Tetragonal NaCa2V3O10 from first principles

NaCa2V3O10 was modelled from RbCa2Nb3O10 (P4/mmm) by replacing Rb by Na, then replacing Nb by V.

How was it computed?
The DFT code relaxed the cell in PBE, with the DFT code's soft PAW datasets, plane waves to 420 eV, Gaussian smearing of 0.1 eV. A copy was also relaxed with the machine-learned potential MACE-MPA-0 and r2SCAN.

Computing times, on virtual CPUs of a shared Intel Xeon (Granite Rapids) server
Method | k-points | One run
PBE | 8×8×2 | 30 s on 1 CPU
r2SCAN | 8×8×2 | 34 s on 1 CPU
MACE-MPA-0 | n/a | under 1 s on 1 CPU
One run is the wall time to compute the 16-atom cell from scratch, at fixed geometry with those k-points, plus any analysis of its bands, orbitals and charges, which differs between methods.

A machine-learned potential finds that this structure, once disturbed, distorts and gains at least 49 meV per atom.

Where are the atoms?
The crystal is tetragonal (P4/mmm). Its primitive cell in extended XYZ format, in Å:
16
Lattice="3.6751 0 0 0 3.6751 0 0 0 14.5332" pbc="T T T"
O 0 0 8.609
O 0 0 5.924
O 1.838 0 10.649
O 0 1.838 10.649
O 1.838 0 3.884
O 0 1.838 3.884
O 0 1.838 0
O 1.838 0 0
O 0 0 1.863
O 0 0 12.67
Ca 1.838 1.838 12.381
Ca 1.838 1.838 2.152
Na 1.838 1.838 7.267
V 0 0 0
V 0 0 4.28
V 0 0 10.253

Na has 8 O at 2.92 Å.

What does the calculation predict?
Property | PBE | MACE-MPA-0 | r2SCAN
Band gap (eV) | 0.22 | n/a | 0.43
Formation energy (eV/atom) | −2.469 | n/a | −2.703
Volume per atom (Å³) | 12.27 | 12.57 | 11.91
Harmonic-mean electron mass (m_e) | n/a | n/a | 0.359
Harmonic-mean hole mass (m_e) | n/a | n/a | 1.68

What is known of its stability?
At 0 K, PBE finds a vibration that is very soft or unstable.